Crystal record: BeCd6Te7 (R3)

This crystal was modelled from BeHg6Te7 (R3; itself made from HgTe by substitution) by replacing Hg by Cd.

Structure relaxed by PBEsol in the program GPAW. Relaxed separately: the hybrid HSE06 (VASP) and the machine-learned potential PET-OMAD-S.

Computing times, on virtual CPUs of a shared Intel Xeon server
Method | k-points | One run
PBEsol (GPAW) | 3×3×3 | 2.8 min on 2 CPUs
r2SCAN (VASP) | 3×3×3 | not given
r2SCAN-L (VASP) | 3×3×3 | not given
HSEsol (VASP) | 2×2×2 | not given
HSE06 (VASP) | 2×2×2 | not given
PET-OMAD-S | n/a | under 1 s on 1 CPU
One run is the wall time to compute the 14-atom cell from scratch, at fixed geometry with those k-points, plus any analysis of its bands, orbitals and charges, which differs between methods. Semilocal runs correct the energies, forces and stresses of HSE06 (VASP) for a coarse k-mesh, and a single run's time leaves them out.

Spin-orbit coupling is left out of the properties listed below, though the crystal holds Te. The HSE06 k-mesh is coarse, which can put its gap about 0.1 eV off.

Band gap (eV): PBEsol gives 0.97, HSE06 gives 1.79
Formation energy (eV/atom): PBEsol gives −0.366, HSE06 gives −0.560, PET-OMAD-S gives −0.364
Volume per atom (Å³): PBEsol gives 31.80, HSE06 gives 33.06, PET-OMAD-S gives 32.12
Bulk modulus (GPa): PBEsol gives 44, PET-OMAD-S gives 42
Harmonic-mean electron mass (m_e): PBEsol gives 0.080, HSE06 gives 0.114
Harmonic-mean hole mass (m_e): PBEsol gives 0.18, HSE06 gives 0.25

In PBEsol the gap is direct; the valence edge is mainly Te p; the conduction edge is mainly Te s and Cd s.

At 0 K, PBEsol finds no imaginary vibration at the zone centre.

data_BeCd6Te7
_symmetry_space_group_name_H-M 'R3'
_symmetry_Int_Tables_number 146
_cell_length_a 11.847
_cell_length_b 11.847
_cell_length_c 10.986
_cell_angle_alpha 90
_cell_angle_beta 90
_cell_angle_gamma 120
loop_
_atom_site_label
_atom_site_fract_x
_atom_site_fract_y
_atom_site_fract_z
Be1 0 0 0.5696
Te1 0.4284 0.2807 0.3259
Te2 0 0 0.3463
Te3 0.2128 0.0381 0.6423
Cd1 0.1876 0.2401 0.247
Cd2 0.4793 0.0928 0.2295

Be has 4 Te at 2.45 to 2.46 Å; Cd has 4 Te at 2.78 to 2.81 Å.